Crystal record: Ta4Pt4SiGe3 (Pm)

Ta4Pt4SiGe3 was modelled from ZrPtSi (Pnma) by replacing 75% of the Si by Ge in an ordered pattern, then replacing Zr by Ta.

VASP relaxed the cell in r2SCAN, with PBE PAW potentials (Si, Ge_d, Ta_pv, Pt), a 500 eV cutoff, Gaussian smearing of 0.1 eV. A copy was also relaxed with PBEsol (VASP) and the machine-learned potential PET-OMAD-S.

Computing times, on virtual CPUs of a shared Intel Xeon server
Method | k-points | One run
r2SCAN (VASP) | 5×8×4 | not given
r2SCAN (GPAW) | 5×8×4 | 5.7 min on 8 CPUs
PBEsol (VASP) | 5×8×4 | not given
PET-OMAD-S | n/a | under 1 s on 1 CPU
One run is the wall time to compute the 12-atom cell from scratch, at fixed geometry with those k-points, plus any analysis of its bands, orbitals and charges, which differs between methods.

The density of states is a broadened average over interpolated bands, and can be 20% or more from the value at the Fermi level itself.

The crystal is monoclinic (Pm). Its primitive cell in fractional coordinates:
a, b, c = 6.518, 3.841, 7.568 Å; α, β, γ = 90°, 90.39°, 90°
Ge 0.778 0.25 0.3729
Ge 0.2233 0.75 0.6301
Ge 0.7307 0.75 0.8748
Si 0.2694 0.25 0.1213
Ta 0.5195 0.25 0.6559
Ta 0.4782 0.75 0.342
Ta 0.9739 0.75 0.1611
Ta 0.0288 0.25 0.8409
Pt 0.6443 0.25 0.0694
Pt 0.3456 0.75 0.9443
Pt 0.8403 0.75 0.5733
Pt 0.1682 0.25 0.414

Formation energy (eV/atom): r2SCAN gives −0.525, PBEsol gives −0.543, PET-OMAD-S gives −0.549
Volume per atom (Å³): r2SCAN gives 15.79, PBEsol gives 15.54, PET-OMAD-S gives 15.55
Bulk modulus (GPa): PET-OMAD-S gives 192
Density of states within 0.4 eV of E_F (states/eV per atom): r2SCAN gives 0.46, PBEsol gives 0.51

It has no band gap in r2SCAN, and the states at the Fermi level are mainly Ta d and Pt d.

At 0 K, PET-OMAD-S finds it unstable, with imaginary vibration in a supercell of 48 atoms (down to 38i cm⁻¹).